Crystal record: MnPt4 (I4/mmm)

MnPt4 was derived from MnNi4 (Fmmm; itself made from MnFe4 by substitution) by replacing Ni by Pt.

PBE: plane-wave DFT (VASP), gave the structure
PET-OMat-S: machine-learned potential, relaxed for itself
LAK: meta-GGA DFT (VASP), at the PBE geometry
LDA: plane-wave DFT (Quantum ESPRESSO), at the PBE geometry

Computing times, on virtual CPUs of a shared server
Method | k-points | One run
PBE (VASP) | 14×14×14 | not given
LDA (Quantum ESPRESSO) | 14×14×14 | 4 min on 8 CPUs
LAK (VASP) | 14×14×14 | not given
PET-OMat-S | n/a | under 1 s on 1 CPU
One run is the wall time to compute the 5-atom cell from scratch, at fixed geometry with those k-points, plus any analysis of its bands, orbitals and charges, which differs between methods.

The density of states is a broadened average over interpolated bands, and can be 20% or more from the value at the Fermi level itself. The formation energy's elemental references include antiferromagnetic fcc Mn. The spins were started parallel, and another order may lie lower.

data_MnPt4
_symmetry_space_group_name_H-M 'I4/mmm'
_symmetry_Int_Tables_number 139
_cell_length_a 2.797
_cell_length_b 2.797
_cell_length_c 19.515
_cell_angle_alpha 90
_cell_angle_beta 90
_cell_angle_gamma 90
loop_
_atom_site_label
_atom_site_fract_x
_atom_site_fract_y
_atom_site_fract_z
Mn1 0 0 0
Pt1 0 0 0.4065
Pt2 0 0 0.1987

Property | Method and value
Formation energy (eV/atom) | PBE gives −0.176, PET-OMat-S gives −0.201
Spin moment per atom (μB) | PBE gives 0.77, LAK gives 0.79, LDA gives 0.74
Volume per atom (Å³) | PBE gives 15.27, PET-OMat-S gives 15.20
Bulk modulus (GPa) | PET-OMat-S gives 163
Density of states at E_F (states/eV per atom) | PBE gives 1.19, LAK gives 0.94, LDA gives 1.31

It has no band gap in PBE, and the states at the Fermi level are mainly Pt d.

At 0 K, PET-OMat-S finds no imaginary vibration in a supercell of 80 atoms.